Relaxed structures: Cd4HgO5

Films of Cd4HgO5 with (100) faces were cut to different thicknesses. Each has the bulk's composition, and bare surfaces. Indices refer to the conventional cell of the ordered crystal (C2/m). On the cubic axes of the simpler crystal in which Cd and Hg aren't told apart, (100) is of the type {211}. The in-plane lattice was held at the bulk's, and all atoms relaxed.

Cd4HgO5 (C2/m), relaxed in PBEsol:
{"group": "C2/m", "cell": {"a": 11.083, "b": 3.337, "c": 8.188, "beta": 119.7}, "sites": [["Cd", "4i", 0.0976, 0.5, 0.3988], ["Cd", "4i", 0.2023, 0, 0.7982], ["Hg", "2a", 0, 0, 0], ["O", "2c", 0, 0, 0.5], ["O", "4i", 0.1052, 0.5, 0.8942], ["O", "4i", 0.2019, 0, 0.3059]]}

Cd4HgO5 (C2/m), relaxed in r2SCAN+D3(BJ):
{"group": "C2/m", "cell": {"a": 11.08, "b": 3.335, "c": 8.185, "beta": 119.72}, "sites": [["Cd", "4i", 0.0976, 0.5, 0.3988], ["Cd", "4i", 0.2023, 0, 0.7982], ["Hg", "2a", 0, 0, 0], ["O", "2c", 0, 0, 0.5], ["O", "4i", 0.1053, 0.5, 0.8942], ["O", "4i", 0.202, 0, 0.3062]]}

The (100) surface of Cd4HgO5 (C2/m), 4.8 Å film, relaxed in r2SCAN:
10
Lattice="8.2172 0 0 0 3.3491 0 0 0 16.8942" pbc="T T F"
Cd 7.993 1.675 6.402
O 0.833 0 6.828
O 4.196 1.675 7.047
Cd 5.354 0 7.788
Hg 2.757 1.675 8.447
O 6.866 1.675 8.447
Cd 0.161 0 9.106
O 1.319 1.675 9.848
O 4.682 0 10.066
Cd 5.739 1.675 10.492

The (100) surface of Cd4HgO5 (C2/m), 4.8 Å film, relaxed in PBEsol:
10
Lattice="8.1879 0 0 0 3.3365 0 0 0 16.8942" pbc="T T F"
Cd 7.977 1.668 6.419
O 0.857 0 6.826
O 4.176 1.668 7.043
Cd 5.33 0 7.793
Hg 2.748 1.668 8.447
O 6.842 1.668 8.447
Cd 0.165 0 9.101
O 1.319 1.668 9.851
O 4.638 0 10.068
Cd 5.706 1.668 10.475

The (100) surface of Cd4HgO5 (C2/m), 4.8 Å film, relaxed in r2SCAN+D3(BJ):
10
Lattice="8.1847 0 0 0 3.3354 0 0 0 16.8942" pbc="T T F"
Cd 7.972 1.668 6.413
O 0.853 0 6.851
O 4.17 1.668 7.028
Cd 5.332 0 7.77
Hg 2.747 1.668 8.447
O 6.839 1.668 8.447
Cd 0.161 0 9.124
O 1.323 1.668 9.866
O 4.64 0 10.043
Cd 5.705 1.668 10.482

The (100) surface of Cd4HgO5 (C2/m), 9.6 Å film, relaxed in r2SCAN:
20
Lattice="8.2172 0 0 0 3.3491 0 0 0 21.7069" pbc="T T F"
Cd 8.029 1.675 6.625
O 4.131 1.675 6.8
O 0.893 0 7.201
Cd 5.279 0 7.577
Hg 2.681 1.675 8.302
O 6.772 1.675 8.503
Cd 8.146 0 9.373
O 4.277 0 9.567
O 1.35 1.675 10.102
Cd 5.478 1.675 10.477
Cd 2.794 0 11.23
O 6.922 0 11.605
O 3.995 1.675 12.14
Cd 0.126 1.675 12.333
O 1.5 0 13.204
Hg 5.592 0 13.405
Cd 2.993 1.675 14.13
O 7.379 1.675 14.506
O 4.141 0 14.907
Cd 0.243 0 15.081

The (100) surface of Cd4HgO5 (C2/m), 9.6 Å film, relaxed in PBEsol:
20
Lattice="8.1879 0 0 0 3.3365 0 0 0 21.7069" pbc="T T F"
Cd 8.002 1.668 6.652
O 4.147 1.668 6.805
O 0.917 0 7.223
Cd 5.287 0 7.584
Hg 2.686 1.668 8.299
O 6.749 1.668 8.532
Cd 8.135 0 9.381
O 4.256 0 9.565
O 1.365 1.668 10.094
Cd 5.461 1.668 10.481
Cd 2.782 0 11.226
O 6.878 0 11.613
O 3.987 1.668 12.142
Cd 0.108 1.668 12.326
O 1.494 0 13.175
Hg 5.557 0 13.408
Cd 2.956 1.668 14.123
O 7.325 1.668 14.484
O 4.096 0 14.902
Cd 0.241 0 15.055

The (100) surface of Cd4HgO5 (C2/m), 9.6 Å film, relaxed in r2SCAN+D3(BJ):
20
Lattice="8.1847 0 0 0 3.3354 0 0 0 21.7069" pbc="T T F"
Cd 8.004 1.668 6.639
O 4.125 1.668 6.792
O 0.911 0 7.228
Cd 5.27 0 7.576
Hg 2.676 1.668 8.305
O 6.748 1.668 8.509
Cd 8.116 0 9.391
O 4.25 0 9.561
O 1.349 1.668 10.124
Cd 5.458 1.668 10.475
Cd 2.782 0 11.232
O 6.89 0 11.583
O 3.99 1.668 12.146
Cd 0.124 1.668 12.316
O 1.492 0 13.198
Hg 5.564 0 13.402
Cd 2.97 1.668 14.131
O 7.329 1.668 14.479
O 4.114 0 14.915
Cd 0.235 0 15.068

The (100) surface of Cd4HgO5 (C2/m), 14.4 Å film, relaxed in r2SCAN:
30
Lattice="8.2172 0 0 0 3.3491 0 0 0 26.5197" pbc="T T F"
Cd 8.146 1.675 6.55
O 4.122 1.675 6.841
O 0.986 0 7.16
Cd 5.297 0 7.598
O 6.802 1.675 8.328
Hg 2.737 1.675 8.353
Cd 0.002 0 9.276
O 4.341 0 9.715
O 1.485 1.675 10.12
Cd 5.591 1.675 10.447
O 7.099 0 11.232
Cd 2.798 0 11.3
Cd 0.082 1.675 12.264
O 4.078 1.675 12.386
O 1.406 0 13.26
Hg 5.515 0 13.26
O 6.952 1.675 14.133
Cd 2.731 1.675 14.256
Cd 0.014 0 15.22
O 3.931 0 15.287
Cd 5.438 1.675 16.073
O 1.327 1.675 16.399
O 6.689 0 16.805
Cd 2.811 0 17.244
Hg 0.075 1.675 18.166
O 4.228 1.675 18.192
Cd 5.732 0 18.922
O 1.826 0 19.359
O 6.907 1.675 19.679
Cd 2.883 1.675 19.97

The (100) surface of Cd4HgO5 (C2/m), 14.4 Å film, relaxed in PBEsol:
30
Lattice="8.1879 0 0 0 3.3365 0 0 0 26.5197" pbc="T T F"
Cd 8.138 1.668 6.58
O 4.119 1.668 6.854
O 1.019 0 7.19
Cd 5.291 0 7.61
O 6.772 1.668 8.332
Hg 2.746 1.668 8.373
Cd 0.013 0 9.283
O 4.331 0 9.731
O 1.495 1.668 10.121
Cd 5.579 1.668 10.461
O 7.086 0 11.228
Cd 2.786 0 11.307
Cd 0.083 1.668 12.266
O 4.066 1.668 12.397
O 1.401 0 13.26
Hg 5.495 0 13.26
O 6.924 1.668 14.123
Cd 2.719 1.668 14.253
Cd 0.016 0 15.212
O 3.904 0 15.292
Cd 5.412 1.668 16.059
O 1.307 1.668 16.398
O 6.659 0 16.789
Cd 2.789 0 17.237
Hg 0.056 1.668 18.147
O 4.218 1.668 18.188
Cd 5.699 0 18.909
O 1.783 0 19.33
O 6.871 1.668 19.666
Cd 2.852 1.668 19.94

The (100) surface of Cd4HgO5 (C2/m), 14.4 Å film, relaxed in r2SCAN+D3(BJ):
30
Lattice="8.1847 0 0 0 3.3354 0 0 0 26.5197" pbc="T T F"
Cd 8.101 1.668 6.569
O 4.095 1.668 6.848
O 0.982 0 7.187
Cd 5.27 0 7.609
Hg 2.716 1.668 8.371
O 6.765 1.668 8.351
Cd 8.178 0 9.296
O 4.305 0 9.716
O 1.465 1.668 10.145
Cd 5.557 1.668 10.458
O 7.055 0 11.245
Cd 2.778 0 11.311
Cd 0.081 1.668 12.264
O 4.056 1.668 12.386
O 1.401 0 13.26
Hg 5.493 0 13.26
O 6.93 1.668 14.134
Cd 2.721 1.668 14.256
Cd 0.024 0 15.209
O 3.932 0 15.274
Cd 5.429 1.668 16.061
O 1.336 1.668 16.374
O 6.681 0 16.804
Cd 2.808 0 17.224
Hg 0.085 1.668 18.149
O 4.221 1.668 18.169
Cd 5.716 0 18.91
O 1.819 0 19.333
O 6.891 1.668 19.672
Cd 2.885 1.668 19.95

The (100) surface of Cd4HgO5 (C2/m), 19.3 Å film, relaxed in r2SCAN:
40
Lattice="8.2172 0 0 0 3.3491 0 0 0 31.3324" pbc="T T F"
Cd 8.134 1.675 6.534
O 4.163 1.675 6.811
O 0.98 0 7.121
Cd 5.322 0 7.593
Hg 2.752 1.675 8.295
O 6.818 1.675 8.342
Cd 0.02 0 9.27
O 4.364 0 9.698
O 1.499 1.675 10.042
Cd 5.61 1.675 10.44
Cd 2.82 0 11.255
O 7.11 0 11.26
Cd 0.11 1.675 12.268
O 4.133 1.675 12.374
O 1.466 0 13.115
Hg 5.554 0 13.261
Cd 2.809 1.675 14.205
O 6.977 1.675 14.248
Cd 0.078 0 15.177
O 4.125 0 15.313
O 1.445 1.675 16.02
Cd 5.492 1.675 16.156
Cd 2.761 0 17.128
O 6.81 0 17.085
Hg 0.016 1.675 18.072
O 4.104 1.675 18.217
O 1.437 0 18.958
Cd 5.46 0 19.064
Cd 2.75 1.675 20.078
O 6.677 1.675 20.072
Cd 8.177 0 20.892
O 4.071 0 21.291
O 1.206 1.675 21.635
Cd 5.55 1.675 22.062
Hg 2.818 0 23.037
O 6.969 0 22.991
Cd 0.248 1.675 23.739
O 4.59 1.675 24.212
O 1.407 0 24.521
Cd 5.653 0 24.798

The (100) surface of Cd4HgO5 (C2/m), 19.3 Å film, relaxed in PBEsol:
40
Lattice="8.1879 0 0 0 3.3365 0 0 0 31.3324" pbc="T T F"
Cd 8.124 1.668 6.569
O 4.165 1.668 6.824
O 1.012 0 7.146
Cd 5.318 0 7.613
Hg 2.763 1.668 8.31
O 6.791 1.668 8.356
Cd 0.035 0 9.284
O 4.356 0 9.72
O 1.512 1.668 10.034
Cd 5.6 1.668 10.462
Cd 2.809 0 11.264
O 7.099 0 11.263
Cd 0.11 1.668 12.283
O 4.124 1.668 12.392
O 1.466 0 13.107
Hg 5.536 0 13.268
Cd 2.801 1.668 14.208
O 6.95 1.668 14.25
Cd 0.078 0 15.18
O 4.111 0 15.326
O 1.439 1.668 16.007
Cd 5.472 1.668 16.153
Cd 2.749 0 17.124
O 6.788 0 17.083
Hg 0.014 1.668 18.064
O 4.084 1.668 18.225
O 1.426 0 18.94
Cd 5.44 0 19.049
Cd 2.741 1.668 20.068
O 6.639 1.668 20.069
Cd 8.138 0 20.87
O 4.038 0 21.298
O 1.194 1.668 21.612
Cd 5.516 1.668 22.049
Hg 2.787 0 23.022
O 6.947 0 22.977
Cd 0.232 1.668 23.719
O 4.538 1.668 24.186
O 1.385 0 24.508
Cd 5.614 0 24.763

The (100) surface of Cd4HgO5 (C2/m), 19.3 Å film, relaxed in r2SCAN+D3(BJ):
40
Lattice="8.1847 0 0 0 3.3354 0 0 0 31.3324" pbc="T T F"
Cd 8.094 1.668 6.564
O 4.137 1.668 6.827
O 0.983 0 7.159
Cd 5.298 0 7.613
Hg 2.735 1.668 8.325
O 6.787 1.668 8.374
Cd 0.015 0 9.302
O 4.331 0 9.707
O 1.484 1.668 10.081
Cd 5.579 1.668 10.459
Cd 2.799 0 11.275
O 7.068 0 11.283
Cd 0.106 1.668 12.283
O 4.107 1.668 12.379
O 1.453 0 13.137
Hg 5.529 0 13.269
Cd 2.795 1.668 14.211
O 6.948 1.668 14.254
Cd 0.077 0 15.181
O 4.107 0 15.304
O 1.441 1.668 16.029
Cd 5.471 1.668 16.151
Cd 2.753 0 17.121
O 6.785 0 17.078
Hg 0.018 1.668 18.064
O 4.095 1.668 18.195
O 1.441 0 18.954
Cd 5.442 0 19.05
O 6.665 1.668 20.05
Cd 2.748 1.668 20.057
Cd 8.154 0 20.873
O 4.064 0 21.252
O 1.217 1.668 21.625
Cd 5.532 1.668 22.031
Hg 2.813 0 23.008
O 6.946 0 22.959
Cd 0.25 1.668 23.72
O 4.565 1.668 24.173
O 1.411 0 24.505
Cd 5.638 0 24.768
